Relaxed structures: NiPt

A uniaxial stress strained NiPt along [001]. Positive strain is tensile. Indices refer to the conventional cell of the ordered crystal (Amm2). On the hexagonal axes of the simpler crystal in which Ni and Pt aren't told apart, [001] is of the type <10-10>. The atoms and the rest of the lattice relaxed, so that the only stress is the imposed one.

NiPt (Amm2), spin-polarized, relaxed in r2SCAN (VASP):
{"group": "Amm2", "cell": {"a": 4.326, "b": 7.956, "c": 4.639}, "sites": [["Ni", "2a", 0, 0, 0.0004], ["Ni", "4e", 0.5, 0.1693, 0.1664], ["Pt", "2b", 0.5, 0, 0.6978], ["Pt", "4d", 0, 0.1706, 0.49]]}

NiPt (Amm2), spin-polarized, relaxed in PBEsol (VASP):
{"group": "Amm2", "cell": {"a": 4.327, "b": 7.858, "c": 4.572}, "sites": [["Ni", "2a", 0, 0, 0], ["Ni", "4e", 0.5, 0.1654, 0.1722], ["Pt", "2b", 0.5, 0, 0.6862], ["Pt", "4d", 0, 0.1696, 0.4902]]}

NiPt (Amm2), -0.5% uniaxial strain along [001], spin-polarized, relaxed in r2SCAN (VASP):
{"group": "Amm2", "cell": {"a": 4.335, "b": 7.967, "c": 4.616}, "sites": [["Ni", "2a", 0, 0, 0.9999], ["Ni", "4e", 0.5, 0.1697, 0.1668], ["Pt", "2b", 0.5, 0, 0.6965], ["Pt", "4d", 0, 0.1702, 0.4905]]}

NiPt (Amm2), -0.5% uniaxial strain along [001], spin-polarized, relaxed in PBEsol (VASP):
{"group": "Amm2", "cell": {"a": 4.335, "b": 7.872, "c": 4.549}, "sites": [["Ni", "2a", 0, 0, 0.9999], ["Ni", "4e", 0.5, 0.1659, 0.1721], ["Pt", "2b", 0.5, 0, 0.6855], ["Pt", "4d", 0, 0.1692, 0.4907]]}

NiPt (Amm2), +0.5% uniaxial strain along [001], spin-polarized, relaxed in r2SCAN (VASP):
{"group": "Amm2", "cell": {"a": 4.317, "b": 7.941, "c": 4.663}, "sites": [["Ni", "2a", 0, 0, 0.0007], ["Ni", "4e", 0.5, 0.1687, 0.1663], ["Pt", "2b", 0.5, 0, 0.699], ["Pt", "4d", 0, 0.171, 0.4894]]}

NiPt (Amm2), +0.5% uniaxial strain along [001], spin-polarized, relaxed in PBEsol (VASP):
{"group": "Amm2", "cell": {"a": 4.317, "b": 7.845, "c": 4.595}, "sites": [["Ni", "2a", 0, 0, 0.0001], ["Ni", "4e", 0.5, 0.165, 0.1723], ["Pt", "2b", 0.5, 0, 0.687], ["Pt", "4d", 0, 0.1699, 0.4896]]}

NiPt (Amm2), +1% uniaxial strain along [001], spin-polarized, relaxed in r2SCAN (VASP):
{"group": "Amm2", "cell": {"a": 4.308, "b": 7.928, "c": 4.686}, "sites": [["Ni", "2a", 0, 0, 0.0011], ["Ni", "4e", 0.5, 0.1683, 0.1661], ["Pt", "2b", 0.5, 0, 0.7], ["Pt", "4d", 0, 0.1714, 0.4888]]}

NiPt (Amm2), +1% uniaxial strain along [001], spin-polarized, relaxed in PBEsol (VASP):
{"group": "Amm2", "cell": {"a": 4.308, "b": 7.834, "c": 4.618}, "sites": [["Ni", "2a", 0, 0, 0.0005], ["Ni", "4e", 0.5, 0.1646, 0.1723], ["Pt", "2b", 0.5, 0, 0.6876], ["Pt", "4d", 0, 0.1703, 0.4891]]}

NiPt (Amm2), +1% uniaxial strain along [001], other dimensions held, spin-polarized, relaxed in r2SCAN (VASP):
{"group": "Amm2", "cell": {"a": 4.325, "b": 7.956, "c": 4.686}, "sites": [["Ni", "2a", 0, 0, 0.0009], ["Ni", "4e", 0.5, 0.169, 0.1658], ["Pt", "2b", 0.5, 0, 0.6997], ["Pt", "4d", 0, 0.1712, 0.4894]]}

NiPt (Amm2), +1% uniaxial strain along [001], other dimensions held, spin-polarized, relaxed in PBEsol (VASP):
{"group": "Amm2", "cell": {"a": 4.327, "b": 7.858, "c": 4.618}, "sites": [["Ni", "2a", 0, 0, 0], ["Ni", "4e", 0.5, 0.165, 0.1724], ["Pt", "2b", 0.5, 0, 0.6872], ["Pt", "4d", 0, 0.1701, 0.4895]]}
